Relaxed structures: ZrTi4V2N7

In ZrTi4V2N7, every Zr atom was replaced by Mo or Hf. Each began in the structure of ZrTi4V2N7, and the atoms and the lattice relaxed within its symmetry.

HfTi4V2N7 (R3m), relaxed in PBE:
{"group": "R3m", "cell": {"a": 3.015, "c": 51.496}, "sites": [["Hf", "3a", 0, 0, 0.5708], ["N", "3a", 0, 0, 0.0731], ["N", "3a", 0, 0, 0.2107], ["N", "3a", 0, 0, 0.3592], ["N", "3a", 0, 0, 0.4966], ["N", "3a", 0, 0, 0.645], ["N", "3a", 0, 0, 0.7849], ["N", "3a", 0, 0, 0.9307], ["Ti", "3a", 0, 0, 0.0017], ["Ti", "3a", 0, 0, 0.2881], ["Ti", "3a", 0, 0, 0.7167], ["Ti", "3a", 0, 0, 0.8529], ["V", "3a", 0, 0, 0.1415], ["V", "3a", 0, 0, 0.4282]]}

MoTi4V2N7 (R3m), held on the lattice of ZrTi4V2N7, relaxed in PBE:
{"group": "R3m", "cell": {"a": 3.014, "c": 51.715}, "sites": [["Mo", "3a", 0, 0, 0.5707], ["N", "3a", 0, 0, 0.0731], ["N", "3a", 0, 0, 0.2112], ["N", "3a", 0, 0, 0.3589], ["N", "3a", 0, 0, 0.4976], ["N", "3a", 0, 0, 0.644], ["N", "3a", 0, 0, 0.7853], ["N", "3a", 0, 0, 0.93], ["Ti", "3a", 0, 0, 0.001], ["Ti", "3a", 0, 0, 0.2874], ["Ti", "3a", 0, 0, 0.7167], ["Ti", "3a", 0, 0, 0.8538], ["V", "3a", 0, 0, 0.1422], ["V", "3a", 0, 0, 0.4282]]}
